Relaxed structures: LiLa2RuO6

Films of LiLa2RuO6 with (010) faces were cut to different thicknesses. Each has the bulk's composition, and bare surfaces. The in-plane lattice was held at the bulk's, and all atoms relaxed.

The (010) surface of LiLa2RuO6 (P21/c), 5.8 Å film, spin-polarized, not the ground state, relaxed in PBE:
20
Lattice="5.5613 0 0 -0.0201 7.8652 0 0 0 18.3936" pbc="T T F"
O 4.388 3.783 6.723
O 4.762 0.13 6.844
La 5.345 5.98 7.392
O 2.31 2.037 7.616
Li 3.012 0.102 7.83
Ru 2.834 3.852 7.852
O 3.066 5.831 7.895
La 5.449 1.947 7.975
O 1.092 4.228 8.666
O 1.02 7.502 8.982
O 3.811 3.57 9.412
O 3.883 0.295 9.728
La 2.658 5.879 10.419
O 0.295 1.899 10.499
Ru 0.043 7.785 10.542
Li 0.221 4.035 10.564
O 5.08 5.97 10.777
La 2.574 2.048 11.001
O 1.972 4.063 11.55
O 1.597 7.715 11.671

The (010) surface of LiLa2RuO6 (P21/c), 8.7 Å film, spin-polarized, not the ground state, relaxed in PBE:
30
Lattice="5.5613 0 0 -0.0201 7.8652 0 0 0 21.2833" pbc="T T F"
O 4.972 0.149 6.762
O 4.568 3.766 6.777
La 5.533 6.012 7.4
O 2.461 2.054 7.515
Li 3.196 0.155 7.649
Ru 2.992 3.841 7.843
O 3.199 5.841 7.812
La 0.096 1.902 7.981
O 1.259 4.25 8.7
O 1.057 7.478 9.031
O 3.952 0.332 9.549
O 3.839 3.61 9.492
La 2.673 5.978 10.213
O 0.493 1.899 10.502
Ru 0 0 10.642
Li -0.01 3.933 10.642
O 5.049 5.966 10.782
La 2.868 1.887 11.07
O 1.589 7.533 11.734
O 1.702 4.255 11.791
O 4.485 0.387 12.252
O 4.282 3.615 12.584
La 5.445 5.963 13.302
Ru 2.549 4.024 13.44
O 2.342 2.024 13.471
Li 2.346 7.71 13.634
O 3.081 5.811 13.769
La 0.008 1.854 13.883
O 0.973 4.099 14.506
O 0.57 7.716 14.522

The (010) surface of LiLa2RuO6 (P21/c), 11.6 Å film, spin-polarized, not the ground state, relaxed in PBE:
40
Lattice="5.5613 0 0 -0.0201 7.8652 0 0 0 24.1729" pbc="T T F"
O 4.878 0.131 6.78
O 4.476 3.771 6.766
La 5.436 6 7.448
O 2.374 2.046 7.505
Li 3.095 0.137 7.672
Ru 2.9 3.837 7.832
O 3.095 5.835 7.828
La 0.004 1.9 7.958
O 1.171 4.226 8.707
O 0.986 7.49 9.051
O 3.762 3.603 9.47
O 3.878 0.342 9.574
La 2.592 5.939 10.251
O 0.423 1.903 10.473
Ru 5.489 0.021 10.645
Li 5.527 3.892 10.621
O 4.99 5.965 10.742
La 2.76 1.92 11.046
O 1.505 7.518 11.761
O 1.653 4.313 11.869
O 4.444 0.38 12.304
O 4.296 3.586 12.412
La 5.531 5.853 13.127
O 2.219 2.032 13.431
Ru 2.699 3.953 13.528
Li 2.737 7.824 13.552
O 3.194 5.835 13.7
La 5.383 2.006 13.922
O 1.087 4.274 14.599
O 0.971 7.535 14.703
O 3.777 3.558 15.122
O 3.962 0.293 15.466
La 2.775 5.833 16.215
O 0.325 1.902 16.345
Ru 0.109 7.77 16.341
Li 0.304 4.07 16.501
La 2.665 2.067 16.724
O 5.145 5.978 16.668
O 2.087 4.063 17.393
O 1.686 7.704 17.407
